Crystal record: Au2CdMnCl6 (R3)

Au2CdMnCl6 was derived from Ag2CdMnCl6 (R3; itself made from NaMnCl3 by substitution) by replacing Ag by Au.

PBEsol: plane-wave DFT (VASP), gave the structure
HSE03: hybrid DFT (VASP), at the PBEsol geometry
MACE-MPA-0: machine-learned potential, relaxed for itself
TPSS: meta-GGA DFT (Quantum ESPRESSO), at the PBEsol geometry

Computing times, on virtual CPUs of a shared server
Method | k-points | One run
PBEsol (VASP) | 5×5×5 | not given
TPSS (Quantum ESPRESSO) | 5×5×5 | 6.7 min on 16 CPUs
HSE03 (VASP) | 3×3×3 | not given
MACE-MPA-0 | n/a | under 1 s on 1 CPU
One run is the wall time to compute the 10-atom cell from scratch, at fixed geometry with those k-points, plus any analysis of its bands, orbitals and charges, which differs between methods.

An atom moved by 1.1 Å as the cell relaxed, so its bonds may not be those that it was built with. A machine-learned potential finds that this structure, once disturbed, distorts and gains at least 47 meV per atom. The formation energy's elemental references include antiferromagnetic fcc Mn. The spins were started parallel, and another order may lie lower.

Property | Method and value
Band gap (eV) | PBEsol gives 1.16, HSE03 gives 2.70, TPSS gives 1.58
Formation energy (eV/atom) | PBEsol gives −0.628, MACE-MPA-0 gives −0.767
Spin moment per atom (μB) | PBEsol gives 0.50, HSE03 gives 0.50, TPSS gives 0.50
Volume per atom (Å³) | PBEsol gives 23.09, MACE-MPA-0 gives 28.67
Harmonic-mean electron mass (m_e) | PBEsol gives 0.385

In PBEsol the valence edge is mainly Mn d and Cl p.

At 0 K, MACE-MPA-0 finds a vibration that is very soft or unstable.

Trigonal, R3 (No. 146, hexagonal axes), with a = 6.615 Å, c = 18.276 Å
Cl 9b (0.6391, 0.0164, 0.0815), 9b (0.0420, 0.3445, 0.2520)
Mn 3a (0, 0, 0.6655)
Au 3a (0, 0, 0.0773), 3a (0, 0, 0.9222)
Cd 3a (0, 0, 0.3348)

Mn has 6 Cl at 2.51 to 2.52 Å; Cd has 6 Cl at 2.63 Å.